Relaxed structures: ReSTe

The amount of As in ReSTe was varied, by putting it in place of one S atom in cells of 24 and 12 atoms. In each cell the atoms and the lattice relaxed.

As substituting for S in ReSTe (F-43m), 12.5% As, relaxed in PBE (VASP):
24
Lattice="-5.0925 0 5.0925 -5.0895 -0.0078 -5.0895 -0.0078 -10.1917 -0.0078" pbc="T T T"
Re -4.118 -9.187 -4.118
Te -3.788 -6.385 -3.788
Te -6.395 -3.779 -3.785
As -3.682 -1.415 -3.682
Te -3.798 -8.899 -1.329
S -6.406 -6.411 -1.314
Te -1.311 -6.4 -1.311
Te -8.877 -3.779 -1.303
S -3.777 -3.79 -1.305
Te -6.403 -1.304 -1.311
S -1.314 -1.319 -1.314
Re -1.008 -9.202 -1.008
Re -4.105 -6.088 -0.995
Re -6.084 -4.107 -0.991
Re -6.087 -6.088 0.988
Re -4.102 -4.116 0.99
Re -1.015 -0.977 0.979
Te -6.421 -8.899 1.294
S -1.328 -8.871 1.298
S -3.785 -6.42 1.307
S -6.398 -3.79 1.316
Te -3.801 -1.313 1.291
S -3.794 -8.871 3.765
Re -4.114 -0.977 4.078

As substituting for S in ReSTe (F-43m), 25% As, relaxed in PBE (VASP):
{"group": "R3m", "cell": {"a": 7.221, "c": 17.599}, "sites": [["As", "3a", 0, 0, 0.8613], ["Re", "3a", 0, 0, 0.0979], ["Re", "9b", 0.0734, 0.5367, 0.6357], ["S", "9b", 0.01, 0.505, 0.3764], ["Te", "3a", 0, 0, 0.373], ["Te", "9b", 0.011, 0.5055, 0.8771]]}
